Relaxed structures: HfZrO4

The amount of Sb in HfZrO4 was varied, by putting it in place of one Zr atom in cells of 36 and 24 atoms. In each cell the atoms and the lattice relaxed.

Sb substituting for Zr in HfZrO4 (C2/m), 16.7% Sb, spin-polarized, relaxed in PBE:
36
Lattice="-2.9529 0 7.5043 5.7341 -6.048 0.0889 5.7341 6.048 0.0889" pbc="T T T"
O 4.604 -2.002 0.73
O 4.604 2.002 0.73
O 10.35 0 0.848
Zr 0.902 0 1.446
Zr 6.625 -2.021 1.522
Zr 6.625 2.021 1.522
O 1.392 -2.016 1.635
O 1.392 2.016 1.635
O 7.119 0 1.716
O 2.919 0 2.236
O 8.644 -2.018 2.31
O 8.644 2.018 2.31
Hf 3.39 -2.018 2.412
Hf 3.39 2.018 2.412
Hf 9.11 0 2.495
O -0.346 0 3.114
O 5.388 -2.03 3.201
O 5.388 2.03 3.201
O 3.125 -2.014 4.476
O 8.888 0 4.55
O 3.125 2.014 4.476
Hf -0.594 0 5.173
Hf 5.113 -2.032 5.262
Hf 5.113 2.032 5.262
O -0.128 -2.014 5.362
O 5.579 0 5.447
O -0.128 2.014 5.362
O 1.397 0 5.959
O 7.108 -2.046 6.051
O 7.108 2.046 6.051
Zr 1.897 -2.006 6.168
Zr 1.897 2.006 6.168
Sb 7.62 0 6.25
O -1.801 0 6.873
O 3.909 -2.031 6.956
O 3.909 2.031 6.956

Sb substituting for Zr in HfZrO4 (C2/m), 25% Sb, spin-polarized, relaxed in PBE:
24
Lattice="-5.7418 2.0167 -0.0902 0.0016 8.0713 0.0002 -2.7872 -2.0185 -7.6027" pbc="T T T"
O -3.91 2.014 -6.962
O -3.911 6.055 -6.926
Zr -7.632 4.035 -6.257
Zr -7.63 8.07 -6.244
O -7.135 2.018 -6.056
O -7.135 6.051 -6.055
O -5.613 -0.001 -5.458
O -5.613 4.034 -5.47
Hf -5.134 2.017 -5.296
Hf -5.145 6.051 -5.265
O -3.133 2.024 -4.492
O -3.135 6.046 -4.484
O -5.373 2.023 -3.234
O -5.394 6.046 -3.205
Hf -3.393 2.03 -2.432
Hf -3.403 6.041 -2.422
O -2.914 4.036 -2.235
O -2.931 8.069 -2.243
O -1.405 2.044 -1.638
O -1.409 6.025 -1.635
Sb -0.895 -0.001 -1.431
Zr -0.879 4.035 -1.424
O -4.597 2.023 -0.723
O -4.608 6.049 -0.727
